Ga3Al2BAsSb5 (Cm)

This crystal was derived from Ga3Al3AsSb5 (Cm; itself made from GaAlSb2 by substitution) by replacing 33.3% of the Al by B in an ordered pattern.

Method
We optimised the atoms and lattice with plane-wave LDA in our DFT code, keeping the symmetry. We then ran the hybrid HSE06 (VASP) on the result. For comparison we relaxed it with the machine-learned potential PET-OMat-S.

Computing times, on virtual CPUs of a shared Intel Xeon (Granite Rapids) server
Method | k-points | One run
LDA (our DFT code) | 6×4×3 | 3.8 min on 2 CPUs
r2SCAN (VASP) | 6×4×3 | not given
HSE06 (VASP) | 3×2×2 | not given
PET-OMat-S | n/a | under 1 s on 1 CPU
One run is the wall time to compute the 12-atom cell from scratch, at fixed geometry with those k-points, plus any analysis of its bands, orbitals and charges, which differs between methods.

Structure
The crystal is monoclinic (Cm). Its primitive cell in POSCAR format:
Ga3Al2BAsSb5
1.0
0 4.1298 0
2.371 0 -6.7789
-10.742 -2.0649 -0.0155
B Al Ga As Sb
1 2 3 1 5
Direct
0.332 0.6662 0.6639
0.0006 0.9799 0.0011
0.6682 0.3401 0.3363
0.1642 0.8219 0.3285
0.8346 0.1669 0.6692
0.4999 0.5217 0.9999
0.0443 0.7059 0.0886
0.2201 0.5527 0.4402
0.7067 0.0366 0.4134
0.8695 0.8416 0.739
0.3713 0.4037 0.7425
0.5387 0.2127 0.0774

B has 4 Sb at 2.27 to 2.42 Å.

Properties
Property | LDA | HSE06 | PET-OMat-S
Band gap (eV) | 0.03 | 0.83 | n/a
Formation energy (eV/atom) | −0.010 | n/a | −0.025
Volume per atom (Å³) | 25.07 | n/a | 26.92
Bulk modulus (GPa) | n/a | n/a | 52

The LDA gap is so narrow that the bands may be crossed or inverted.

Stability
At 0 K, PET-OMat-S finds no imaginary vibration in a supercell of 24 atoms. Its LDA energy of mixing from Ga3Al3AsSb5 and Ga3B3AsSb5 in the P1 structure is +14 meV/atom.